Computed properties of Li5Cl4F (R-3m)

Li5Cl4F was derived from Na5H4F (R-3m) by replacing Na by Li, then replacing H by Cl.

The geometry is from HSE06 (420 eV cutoff) under symmetry constraints. Values from r2SCAN, the machine-learned potential PET-MAD-S 1.6 and PBEsol follow a separate relaxation.

Computing times, on virtual CPUs of a shared AMD EPYC server
Method | k-points | One run
HSE06 | 9×9×9 | 36 s on 8 CPUs
PBEsol | 9×9×9 | 33 s on 1 CPU
r2SCAN | 9×9×9 | 58 s on 1 CPU
PET-MAD-S 1.6 | n/a | under 1 s on 1 CPU
One run is the wall time to compute the 10-atom cell from scratch, at fixed geometry with those k-points, plus any analysis of its bands, orbitals and charges, which differs between methods.

A machine-learned potential finds that this structure, once disturbed, distorts and gains at least 31 meV per atom.

data_Li5Cl4F
_symmetry_space_group_name_H-M 'R-3m'
_symmetry_Int_Tables_number 166
_cell_length_a 3.496
_cell_length_b 3.496
_cell_length_c 42.392
_cell_angle_alpha 90
_cell_angle_beta 90
_cell_angle_gamma 120
loop_
_atom_site_label
_atom_site_fract_x
_atom_site_fract_y
_atom_site_fract_z
Cl1 0 0 0.106
Cl2 0 0 0.298
F1 0 0 0.5
Li1 0 0 0
Li2 0 0 0.1926
Li3 0 0 0.4041

Property | HSE06 | r2SCAN | PET-MAD-S 1.6 | PBEsol
Band gap (eV) | 7.01 | 6.36 | n/a | 5.48
Formation energy (eV/atom) | −2.097 | −2.218 | −2.234 | −2.038
Volume per atom (Å³) | 14.96 | 14.91 | 14.96 | 14.57
Harmonic-mean electron mass (m_e) | n/a | 0.886 | n/a | 0.854
Harmonic-mean hole mass (m_e) | n/a | 1.46 | n/a | 1.42
Long-wavelength refractive index | n/a | n/a | n/a | 1.72
Highest TO phonon at Γ (cm⁻¹) | 447 | 450 | 441 | 446

In HSE06 the gap is direct.

At 0 K, HSE06 finds it unstable, with imaginary vibration at the zone centre (down to 148i cm⁻¹).